Relaxed structures: LaCoN3

Films of LaCoN3 with (100) faces were cut to different thicknesses. Each has the bulk's composition, and bare surfaces. Indices refer to the conventional cell of the ordered crystal (P-1). The in-plane lattice was held at the bulk's, and all atoms relaxed.

LaCoN3 (P-1), relaxed in HSE06:
{"group": "P-1", "cell": {"a": 4.231, "b": 5.392, "c": 7.033, "alpha": 87.0, "beta": 89.04, "gamma": 75.23}, "sites": [["Co", "2i", 0.398, 0.4472, 0.8668], ["La", "2i", 0.204, 0.0969, 0.2002], ["N", "2i", 0.1829, 0.1976, 0.5742], ["N", "2i", 0.2622, 0.3215, 0.6863], ["N", "2i", 0.3295, 0.7744, 0.9568]]}

The (100) surface of LaCoN3 (P-1), 4.0 Å film, relaxed in HSE06:
10
Lattice="7.0381 0.1314 0 -0.3798 5.3827 0 0 0 15.5827" pbc="T T F"
N 3.592 3.858 6.463
N 4.556 3.188 6.587
N 6.937 0.992 7.186
Co 5.959 2.541 7.166
La 1.301 4.774 7.223
Co 0.744 1.928 8.416
N -0.233 3.478 8.396
La 5.023 5.078 8.36
N 2.147 1.282 8.995
N 3.111 0.612 9.12

The (100) surface of LaCoN3 (P-1), 4.0 Å film, relaxed in PBEsol:
10
Lattice="6.9504 0.0007 0 -0.4743 5.3283 0 0 0 15.5827" pbc="T T F"
N 3.424 3.699 6.529
N 4.427 3.054 6.606
La 1.209 4.746 7.147
N 6.798 0.849 7.166
Co 5.851 2.4 7.159
Co 0.689 1.895 8.423
N -0.258 3.447 8.416
La 4.856 4.878 8.436
N 2.113 1.241 8.977
N 3.116 0.597 9.053

The (100) surface of LaCoN3 (P-1), 4.0 Å film, relaxed in r2SCAN:
10
Lattice="7.0132 0.0431 0 -0.4461 5.3851 0 0 0 15.5827" pbc="T T F"
N 3.495 3.76 6.515
N 4.493 3.116 6.604
La 1.24 4.803 7.141
N 6.847 0.899 7.189
Co 5.915 2.467 7.159
Co 0.71 1.917 8.424
N -0.222 3.485 8.393
La 4.939 4.966 8.441
N 2.132 1.268 8.979
N 3.13 0.624 9.068

The (100) surface of LaCoN3 (P-1), 8.1 Å film, relaxed in HSE06:
20
Lattice="7.0381 0.1314 0 -0.3798 5.3827 0 0 0 19.6281" pbc="T T F"
N 3.615 3.656 6.265
N 4.61 3.221 6.633
La 1.12 4.719 6.845
N 6.823 1.021 7.169
Co 6.043 2.657 7.29
Co 0.913 1.849 8.267
N 0.064 3.515 8.504
N 2.239 1.004 8.717
N 3.053 0.143 8.823
La 5.241 5.166 8.918
La 1.127 3.642 10.71
N 3.695 3.283 10.805
N 4.509 2.421 10.911
N 6.304 5.293 11.124
Co 5.835 1.576 11.361
Co 0.705 0.768 12.338
N -0.076 2.405 12.459
La 5.248 4.089 12.783
N 2.138 0.204 12.995
N 2.753 5.151 13.363

The (100) surface of LaCoN3 (P-1), 8.1 Å film, relaxed in PBEsol:
20
Lattice="6.9504 0.0007 0 -0.4743 5.3283 0 0 0 19.6281" pbc="T T F"
N 3.532 3.708 6.523
N 4.556 3.156 6.697
La 1.143 4.667 6.903
N 6.777 0.889 7.176
Co 5.994 2.514 7.26
Co 0.869 1.826 8.334
N 0.041 3.476 8.546
N 2.186 0.988 8.863
La 5.048 4.899 8.875
N 3.02 0.146 9.038
N 3.583 3.117 10.59
N 4.417 2.274 10.765
La 1.081 3.692 10.753
N 6.088 5.115 11.082
Co 5.734 1.436 11.294
Co 0.609 0.748 12.368
N -0.174 2.373 12.452
La 4.986 3.924 12.725
N 2.047 0.106 12.931
N 2.597 4.883 13.105

The (100) surface of LaCoN3 (P-1), 8.1 Å film, relaxed in r2SCAN:
20
Lattice="7.0132 0.0431 0 -0.4461 5.3851 0 0 0 19.6281" pbc="T T F"
N 3.611 3.789 6.489
N 4.626 3.234 6.68
La 1.163 4.739 6.873
N 6.82 0.945 7.191
Co 6.057 2.589 7.249
Co 0.884 1.852 8.326
N 0.083 3.526 8.509
N 2.197 1.015 8.856
La 5.117 4.996 8.868
N 3.031 0.18 9.04
N 3.652 3.159 10.588
N 4.486 2.325 10.772
La 1.12 3.728 10.761
N 6.154 5.198 11.119
Co 5.798 1.488 11.302
Co 0.625 0.75 12.379
N -0.138 2.394 12.437
La 5.074 3.985 12.755
N 2.057 0.105 12.948
N 2.626 4.936 13.139

The (100) surface of LaCoN3 (P-1), 12.1 Å film, relaxed in HSE06:
30
Lattice="7.0381 0.1314 0 -0.3798 5.3827 0 0 0 23.6735" pbc="T T F"
N 3.575 3.661 6.235
N 4.569 3.234 6.611
La 1.081 4.737 6.815
N 6.786 1.037 7.146
Co 6.005 2.673 7.267
Co 0.888 1.869 8.229
N 0.027 3.536 8.473
N 2.211 1.022 8.687
N 3.019 0.156 8.818
La 5.234 5.2 8.938
N 3.773 3.158 10.55
La 1.128 3.648 10.658
N 4.622 2.423 10.856
N 6.324 5.342 11.133
Co 5.956 1.632 11.412
Co 0.837 0.749 12.262
N 0.089 2.421 12.541
N 1.79 5.341 12.817
La 5.285 4.115 13.015
N 2.64 4.605 13.124
La 1.179 2.563 14.736
N 3.774 2.225 14.856
N 4.582 1.359 14.987
N 6.386 4.228 15.2
Co 5.905 0.512 15.444
Co 0.408 5.091 16.407
N 0.007 1.344 16.527
La 5.332 3.027 16.859
N 1.844 4.53 17.063
N 2.838 4.103 17.439

The (100) surface of LaCoN3 (P-1), 12.1 Å film, relaxed in PBEsol:
30
Lattice="6.9504 0.0007 0 -0.4743 5.3283 0 0 0 23.6735" pbc="T T F"
N 3.53 3.706 6.524
N 4.551 3.156 6.714
La 1.143 4.668 6.882
N 6.773 0.886 7.18
Co 5.99 2.51 7.268
Co 0.891 1.831 8.307
N 0.053 3.485 8.525
N 2.209 0.993 8.838
La 5.082 4.915 8.921
N 3.036 0.146 9.032
N 3.667 3.039 10.528
La 1.121 3.657 10.708
N 4.555 2.293 10.768
N 6.154 5.163 11.125
Co 5.899 1.504 11.327
Co 0.767 0.725 12.347
N 0.038 2.394 12.549
N 1.637 5.264 12.905
La 5.071 3.9 12.966
N 2.526 4.518 13.146
N 3.631 2.083 14.642
N 4.457 1.236 14.836
La 1.11 2.643 14.752
N 6.139 4.072 15.149
Co 5.776 0.398 15.367
Co 0.202 5.047 16.406
N -0.106 1.342 16.494
La 5.05 2.889 16.792
N 1.641 4.402 16.96
N 2.662 3.851 17.149

The (100) surface of LaCoN3 (P-1), 12.1 Å film, relaxed in r2SCAN:
30
Lattice="7.0132 0.0431 0 -0.4461 5.3851 0 0 0 23.6735" pbc="T T F"
N 3.606 3.798 6.471
N 4.615 3.244 6.683
La 1.158 4.75 6.834
N 6.815 0.954 7.175
Co 6.048 2.594 7.244
Co 0.909 1.869 8.273
N 0.089 3.544 8.472
N 2.221 1.03 8.808
La 5.151 5.028 8.902
N 3.042 0.188 9.02
N 3.739 3.098 10.516
La 1.152 3.695 10.694
N 4.618 2.352 10.776
N 6.227 5.26 11.14
Co 5.953 1.559 11.34
Co 0.788 0.736 12.333
N 0.067 2.42 12.534
N 1.676 5.328 12.898
La 5.143 3.985 12.98
N 2.555 4.582 13.158
N 3.698 2.106 14.653
La 1.144 2.651 14.771
N 4.52 1.264 14.866
N 6.205 4.136 15.201
Co 5.832 0.425 15.4
Co 0.246 5.086 16.43
N -0.075 1.34 16.499
La 5.136 2.93 16.84
N 1.679 4.436 16.991
N 2.688 3.882 17.203

The (100) surface of LaCoN3 (P-1), 16.2 Å film, relaxed in HSE06:
40
Lattice="7.0381 0.1314 0 -0.3798 5.3827 0 0 0 27.7189" pbc="T T F"
N 3.558 3.675 6.209
N 4.551 3.251 6.588
La 1.064 4.757 6.792
N 6.769 1.057 7.124
Co 5.988 2.692 7.246
Co 0.872 1.889 8.206
N 0.011 3.556 8.45
N 2.197 1.042 8.661
N 3.005 0.177 8.791
La 5.219 5.221 8.918
N 3.759 3.177 10.532
La 1.112 3.665 10.634
N 4.61 2.444 10.84
N 6.308 5.36 11.115
Co 5.944 1.65 11.39
Co 0.83 0.766 12.236
N 0.075 2.442 12.515
N 1.778 5.352 12.797
La 5.287 4.139 13.018
N 2.62 4.611 13.118
N 3.837 2.108 14.601
La 1.171 2.58 14.701
N 4.679 1.368 14.922
N 6.383 4.278 15.204
Co 6.007 0.571 15.483
Co 0.514 5.069 16.329
N 0.15 1.359 16.604
N 1.848 4.275 16.879
La 5.346 3.054 17.084
N 2.698 3.542 17.187
La 1.239 1.498 18.801
N 3.833 1.16 18.928
N 4.641 0.294 19.058
N 6.447 3.163 19.268
Co 5.585 4.83 19.513
Co 0.47 4.027 20.473
N 0.069 0.28 20.595
La 5.394 1.963 20.927
N 1.906 3.468 21.131
N 2.9 3.044 21.51

The (100) surface of LaCoN3 (P-1), 16.2 Å film, relaxed in PBEsol:
40
Lattice="6.9504 0.0007 0 -0.4743 5.3283 0 0 0 27.7189" pbc="T T F"
N 3.526 3.697 6.519
N 4.547 3.15 6.715
La 1.14 4.668 6.876
N 6.77 0.885 7.182
Co 5.988 2.509 7.271
Co 0.894 1.832 8.302
N 0.057 3.486 8.522
N 2.215 0.994 8.828
La 5.087 4.915 8.929
N 3.042 0.148 9.02
N 3.68 3.043 10.546
La 1.134 3.654 10.7
N 4.564 2.294 10.788
N 6.161 5.158 11.134
Co 5.908 1.498 11.335
Co 0.796 0.726 12.331
N 0.06 2.401 12.531
N 1.666 5.265 12.893
La 5.109 3.907 13.002
N 2.55 4.518 13.15
N 3.706 2.006 14.569
La 1.147 2.617 14.716
N 4.59 1.259 14.826
N 6.196 4.123 15.187
Co 5.934 0.469 15.388
Co 0.347 5.026 16.384
N 0.094 1.366 16.585
N 1.692 4.23 16.931
La 5.121 2.87 17.019
N 2.576 3.481 17.173
N 3.688 1.048 18.699
La 1.169 1.609 18.79
N 4.515 0.202 18.89
N 6.199 3.038 19.197
Co 5.362 4.692 19.417
Co 0.267 4.015 20.448
N 6.911 0.311 20.537
La 5.116 1.856 20.843
N 1.708 3.374 21.004
N 2.729 2.827 21.2

The (100) surface of LaCoN3 (P-1), 16.2 Å film, relaxed in r2SCAN:
40
Lattice="7.0132 0.0431 0 -0.4461 5.3851 0 0 0 27.7189" pbc="T T F"
N 3.602 3.792 6.453
N 4.611 3.242 6.67
La 1.156 4.752 6.813
N 6.814 0.957 7.16
Co 6.045 2.596 7.232
Co 0.913 1.873 8.251
N 0.09 3.547 8.455
N 2.227 1.036 8.782
La 5.156 5.034 8.894
N 3.048 0.193 8.993
N 3.75 3.109 10.516
La 1.163 3.695 10.67
N 4.62 2.357 10.787
N 6.237 5.264 11.129
Co 5.955 1.557 11.34
Co 0.821 0.748 12.291
N 0.081 2.432 12.505
N 1.708 5.338 12.861
La 5.18 4.007 13.002
N 2.575 4.588 13.147
N 3.777 2.047 14.571
La 1.172 2.628 14.717
N 4.644 1.297 14.858
N 6.271 4.204 15.214
Co 5.977 0.502 15.428
Co 0.397 5.078 16.379
N 0.115 1.372 16.59
N 1.732 4.278 16.932
La 5.189 2.941 17.049
N 2.602 3.526 17.203
N 3.75 1.057 18.726
La 1.197 1.601 18.825
N 4.571 0.214 18.937
N 6.262 3.088 19.264
Co 5.439 4.762 19.468
Co 0.307 4.04 20.487
N -0.016 0.293 20.559
La 5.196 1.884 20.905
N 1.741 3.393 21.049
N 2.75 2.843 21.266
